Relaxed structures: SrO2

Hydrostatic pressure was applied to SrO2. The atoms and the lattice relaxed at each pressure.

SrO2 (Immm), relaxed in vdW-DF3-opt2 (Quantum ESPRESSO):
{"group": "Immm", "cell": {"a": 4.23, "b": 4.38, "c": 4.889}, "sites": [["O", "4h", 0, 0.1724, 0.5], ["Sr", "2a", 0, 0, 0]]}

SrO2 (Immm), relaxed in optB88-vdW (SIESTA):
{"group": "Immm", "cell": {"a": 4.283, "b": 4.389, "c": 4.928}, "sites": [["O", "4h", 0, 0.1749, 0.5], ["Sr", "2a", 0, 0, 0]]}

SrO2 (Immm), at 2.5 GPa, relaxed in HSE06 (VASP):
{"group": "Immm", "cell": {"a": 4.179, "b": 4.386, "c": 4.869}, "sites": [["O", "4h", 0, 0.1682, 0.5], ["Sr", "2a", 0, 0, 0]]}

SrO2 (Immm), at 2.5 GPa, relaxed in PBEsol (VASP):
{"group": "Immm", "cell": {"a": 4.191, "b": 4.311, "c": 4.838}, "sites": [["O", "4h", 0, 0.1729, 0.5], ["Sr", "2a", 0, 0, 0]]}

SrO2 (Immm), at 2.5 GPa, relaxed in r2SCAN (VASP):
{"group": "Immm", "cell": {"a": 4.223, "b": 4.339, "c": 4.868}, "sites": [["O", "4h", 0, 0.1733, 0.5], ["Sr", "2a", 0, 0, 0]]}

SrO2 (Immm), at 2.5 GPa, relaxed in vdW-DF3-opt2 (Quantum ESPRESSO):
{"group": "Immm", "cell": {"a": 4.209, "b": 4.312, "c": 4.849}, "sites": [["O", "4h", 0, 0.1746, 0.5], ["Sr", "2a", 0, 0, 0]]}

SrO2 (Immm), at 2.5 GPa, relaxed in optB88-vdW (SIESTA):
{"group": "Immm", "cell": {"a": 4.259, "b": 4.323, "c": 4.888}, "sites": [["O", "4h", 0, 0.177, 0.5], ["Sr", "2a", 0, 0, 0]]}

SrO2 (Immm), at 5 GPa, relaxed in HSE06 (VASP):
{"group": "Immm", "cell": {"a": 4.158, "b": 4.327, "c": 4.834}, "sites": [["O", "4h", 0, 0.1701, 0.5], ["Sr", "2a", 0, 0, 0]]}

SrO2 (Immm), at 5 GPa, relaxed in PBEsol (VASP):
{"group": "Immm", "cell": {"a": 4.176, "b": 4.249, "c": 4.804}, "sites": [["O", "4h", 0, 0.175, 0.5], ["Sr", "2a", 0, 0, 0]]}

SrO2 (Immm), at 5 GPa, relaxed in r2SCAN (VASP):
{"group": "Immm", "cell": {"a": 4.207, "b": 4.277, "c": 4.833}, "sites": [["O", "4h", 0, 0.1753, 0.5], ["Sr", "2a", 0, 0, 0]]}

SrO2 (Immm), at 5 GPa, relaxed in vdW-DF3-opt2 (Quantum ESPRESSO):
{"group": "Immm", "cell": {"a": 4.194, "b": 4.248, "c": 4.812}, "sites": [["O", "4h", 0, 0.1767, 0.5], ["Sr", "2a", 0, 0, 0]]}

SrO2 (Immm), at 5 GPa, relaxed in optB88-vdW (SIESTA):
{"group": "Immm", "cell": {"a": 4.24, "b": 4.263, "c": 4.851}, "sites": [["O", "4h", 0, 0.1789, 0.5], ["Sr", "2a", 0, 0, 0]]}

SrO2 (Immm), at 7.5 GPa, relaxed in HSE06 (VASP):
{"group": "Immm", "cell": {"a": 4.143, "b": 4.271, "c": 4.802}, "sites": [["O", "4h", 0, 0.1719, 0.5], ["Sr", "2a", 0, 0, 0]]}

SrO2 (Immm), at 7.5 GPa, relaxed in PBEsol (VASP):
{"group": "Immm", "cell": {"a": 4.167, "b": 4.188, "c": 4.771}, "sites": [["O", "4h", 0, 0.1771, 0.5], ["Sr", "2a", 0, 0, 0]]}

SrO2 (Immm), at 7.5 GPa, relaxed in r2SCAN (VASP):
{"group": "Immm", "cell": {"a": 4.196, "b": 4.219, "c": 4.8}, "sites": [["O", "4h", 0, 0.1773, 0.5], ["Sr", "2a", 0, 0, 0]]}

SrO2 (Immm), at 7.5 GPa, relaxed in vdW-DF3-opt2 (Quantum ESPRESSO):
{"group": "Immm", "cell": {"a": 4.184, "b": 4.189, "c": 4.779}, "sites": [["O", "4h", 0, 0.1787, 0.5], ["Sr", "2a", 0, 0, 0]]}

SrO2 (Immm), at 7.5 GPa, relaxed in optB88-vdW (SIESTA):
{"group": "Immm", "cell": {"a": 4.205, "b": 4.228, "c": 4.815}, "sites": [["O", "4f", 0.1808, 0, 0.5], ["Sr", "2a", 0, 0, 0]]}

SrO2 (Immm), at 10 GPa, relaxed in HSE06 (VASP):
{"group": "Immm", "cell": {"a": 4.133, "b": 4.217, "c": 4.771}, "sites": [["O", "4h", 0, 0.1737, 0.5], ["Sr", "2a", 0, 0, 0]]}

SrO2 (Immm), at 10 GPa, relaxed in PBEsol (VASP):
{"group": "Immm", "cell": {"a": 4.132, "b": 4.16, "c": 4.741}, "sites": [["O", "4f", 0.1791, 0, 0.5], ["Sr", "2a", 0, 0, 0]]}

SrO2 (Immm), at 10 GPa, relaxed in r2SCAN (VASP):
{"group": "Immm", "cell": {"a": 4.164, "b": 4.187, "c": 4.77}, "sites": [["O", "4f", 0.1792, 0, 0.5], ["Sr", "2a", 0, 0, 0]]}

SrO2 (Immm), at 10 GPa, relaxed in vdW-DF3-opt2 (Quantum ESPRESSO):
{"group": "Immm", "cell": {"a": 4.134, "b": 4.176, "c": 4.747}, "sites": [["O", "4f", 0.1806, 0, 0.5], ["Sr", "2a", 0, 0, 0]]}

SrO2 (Immm), at 10 GPa, relaxed in optB88-vdW (SIESTA):
{"group": "Immm", "cell": {"a": 4.151, "b": 4.219, "c": 4.783}, "sites": [["O", "4f", 0.1827, 0, 0.5], ["Sr", "2a", 0, 0, 0]]}
